Computed properties of Mg3Zn3Y4Mn2 (I4/mmm)

This crystal was modelled from Mg3Y2Sc (P4/mmm) by replacing Sc by Mn, then replacing 50% of the Mg by Zn in an ordered pattern.

We optimised the atoms and lattice with plane-wave PBEsol in our DFT code, keeping the symmetry. For comparison we relaxed it with the hybrid HSE06 (our DFT code).

Computing times, on virtual CPUs of a shared AMD EPYC server
Method | k-points | One run
PBEsol (our DFT code) | 7×7×7 | 1.9 min on 1 CPU
r2SCAN (our DFT code) | 7×7×7 | 74 s on 2 CPUs
HSE06 (our DFT code) | 7×7×7 | 91 s on 16 CPUs
HISS (our DFT code) | 7×7×7 | 1.8 min on 16 CPUs
PBEsol+DMFT (w2dynamics) | 8×8×8 | not given
One run is the wall time to compute the 12-atom cell from scratch, at fixed geometry with those k-points, plus any analysis of its bands, orbitals and charges, which differs between methods. DMFT's k-points and times are for primitive cells, which can have fewer atoms, and one run covers its bands and all the iterations of its loop.

A machine-learned potential finds that this structure, once disturbed, distorts and gains at least 15 meV per atom. The formation energy's elemental references include antiferromagnetic fcc Mn. HSE06 tends to make a metal's bands too wide and its moments too large, so a GGA is often nearer to measurement. The density of states is a broadened average over interpolated bands, and can be 20% or more from the value at the Fermi level itself. Bulk Mg3Zn3Y4Mn2 was computed with parallel spins. At its relaxed geometry under PBEsol, the lower of two antiparallel starts ends within 15 meV per magnetic atom, so the true order is left open.

The crystal is tetragonal (I4/mmm). Its primitive cell in POSCAR format:
Mg3Zn3Y4Mn2
1.0
-3.4286 3.4286 0
-3.4286 -3.4286 0
3.4286 0 10.6011
Zn Mg Mn Y
3 3 2 4
Direct
0.25 0.75 0.5
0.5666 0.0666 0.1332
0.9334 0.4334 0.8668
0.75 0.25 0.5
0.062 0.562 0.124
0.438 0.938 0.876
0 0 0
0.5 0.5 0
0.1587 0.1587 0.3173
0.6587 0.6587 0.3173
0.3413 0.3413 0.6827
0.8413 0.8413 0.6827

Formation energy (eV/atom): PBEsol gives 0.028, HSE06 gives −0.134
Spin moment per atom (μB): PBEsol gives 0.54, HSE06 gives 0.67
Volume per atom (Å³): PBEsol gives 20.77, HSE06 gives 22.63
Density of states within 0.4 eV of E_F (states/eV per atom): PBEsol gives 0.88, HSE06 gives 0.46

It has no band gap in PBEsol. It has none in HSE06 or HISS either. OFR2 in the program VASP has no result, as it failed a test of convergence. Dynamical mean-field theory (PBEsol+DMFT in w2dynamics; U = 6 eV and J = 0.76 eV on Mn d) describes the paramagnet at 600 K. Such results depend on U and J. The paramagnet is a metal whose carriers scatter strongly off the large moments of Mn, so no mass enhancement is given. It has unscreened d moments of up to 3.5 μB.

At 0 K, PBEsol finds it unstable, with imaginary vibration at the zone centre (down to 56i cm⁻¹). In PBEsol it is unstable against its elements.